Relaxed structures: ZnSiP2

In ZnSiP2, one Zn atom in 8 was replaced by Mg, Pt or Pb. All runs used one cell of 32 atoms, in which the atoms and the lattice relaxed.

Mg substituting for Zn in ZnSiP2 (I-42d), 1 in 8, relaxed in r2SCAN (VASP):
{"group": "I-4", "cell": {"a": 7.649, "c": 20.904}, "sites": [["Mg", "2d", 0, 0.5, 0.75], ["P", "8g", 0.0082, 0.739, 0.4386], ["P", "8g", 0.0088, 0.2411, 0.1878], ["P", "8g", 0.0098, 0.742, 0.9371], ["P", "8g", 0.0101, 0.2325, 0.6845], ["Si", "4e", 0, 0, 0.2507], ["Si", "4f", 0, 0.5, 0.5013], ["Si", "8g", 0.2474, 0.7477, 0.3757], ["Zn", "2a", 0, 0, 0], ["Zn", "2b", 0, 0, 0.5], ["Zn", "2c", 0, 0.5, 0.25], ["Zn", "8g", 0.2477, 0.7495, 0.1243]]}

Mg substituting for Zn in ZnSiP2 (I-42d), 1 in 8, relaxed in PBEsol (VASP):
{"group": "I-4", "cell": {"a": 7.628, "c": 20.882}, "sites": [["Mg", "2d", 0, 0.5, 0.75], ["P", "8g", 0.0067, 0.74, 0.4388], ["P", "8g", 0.0077, 0.2423, 0.1879], ["P", "8g", 0.0085, 0.7434, 0.937], ["P", "8g", 0.0089, 0.2328, 0.6841], ["Si", "4e", 0, 0, 0.2507], ["Si", "4f", 0, 0.5, 0.5015], ["Si", "8g", 0.2471, 0.7473, 0.3759], ["Zn", "2a", 0, 0, 0], ["Zn", "2b", 0, 0, 0.5], ["Zn", "2c", 0, 0.5, 0.25], ["Zn", "8g", 0.2473, 0.7494, 0.1243]]}

Pt substituting for Zn in ZnSiP2 (I-42d), 1 in 8, relaxed in r2SCAN (VASP):
{"group": "I-4", "cell": {"a": 7.578, "c": 20.974}, "sites": [["P", "8g", 0.0049, 0.2439, 0.6887], ["P", "8g", 0.0087, 0.7412, 0.9374], ["P", "8g", 0.0087, 0.7421, 0.4374], ["P", "8g", 0.0098, 0.2423, 0.1873], ["Pt", "2d", 0, 0.5, 0.75], ["Si", "4e", 0, 0, 0.2489], ["Si", "4f", 0, 0.5, 0], ["Si", "8g", 0.2476, 0.2506, 0.6255], ["Zn", "2a", 0, 0, 0], ["Zn", "2b", 0, 0, 0.5], ["Zn", "2c", 0, 0.5, 0.25], ["Zn", "8g", 0.2487, 0.7503, 0.1249]]}

Pt substituting for Zn in ZnSiP2 (I-42d), 1 in 8, relaxed in PBEsol (VASP):
{"group": "I-4", "cell": {"a": 7.556, "c": 20.951}, "sites": [["P", "8g", 0.0029, 0.2453, 0.6887], ["P", "8g", 0.0076, 0.7424, 0.9374], ["P", "8g", 0.0077, 0.7433, 0.4374], ["P", "8g", 0.0089, 0.2436, 0.1873], ["Pt", "2d", 0, 0.5, 0.75], ["Si", "4e", 0, 0, 0.249], ["Si", "4f", 0, 0.5, 0], ["Si", "8g", 0.2469, 0.2507, 0.6256], ["Zn", "2a", 0, 0, 0], ["Zn", "2b", 0, 0, 0.5], ["Zn", "2c", 0, 0.5, 0.25], ["Zn", "8g", 0.248, 0.7502, 0.1248]]}

Pb substituting for Zn in ZnSiP2 (I-42d), 1 in 8, spin-polarized, relaxed in r2SCAN (VASP):
{"group": "I-4", "cell": {"a": 7.707, "c": 20.962}, "sites": [["P", "8g", 0.0081, 0.2117, 0.6775], ["P", "8g", 0.0082, 0.7361, 0.4406], ["P", "8g", 0.0101, 0.242, 0.1883], ["P", "8g", 0.0107, 0.7433, 0.9363], ["Pb", "2d", 0, 0.5, 0.75], ["Si", "4e", 0, 0, 0.2503], ["Si", "4f", 0, 0.5, 0.5036], ["Si", "8g", 0.2442, 0.7445, 0.377], ["Zn", "2a", 0, 0, 0], ["Zn", "2b", 0, 0, 0.5], ["Zn", "2c", 0, 0.5, 0.25], ["Zn", "8g", 0.2404, 0.7479, 0.1223]]}

Pb substituting for Zn in ZnSiP2 (I-42d), 1 in 8, spin-polarized, relaxed in PBEsol (VASP):
{"group": "I-4", "cell": {"a": 7.663, "c": 20.97}, "sites": [["P", "8g", 0.0054, 0.2122, 0.6779], ["P", "8g", 0.0063, 0.7382, 0.4404], ["P", "8g", 0.0091, 0.244, 0.1881], ["P", "8g", 0.0096, 0.7445, 0.9365], ["Pb", "2d", 0, 0.5, 0.75], ["Si", "4e", 0, 0, 0.2491], ["Si", "4f", 0, 0.5, 0.5033], ["Si", "8g", 0.2443, 0.7447, 0.3771], ["Zn", "2a", 0, 0, 0], ["Zn", "2b", 0, 0, 0.5], ["Zn", "2c", 0, 0.5, 0.25], ["Zn", "8g", 0.2394, 0.7487, 0.1222]]}
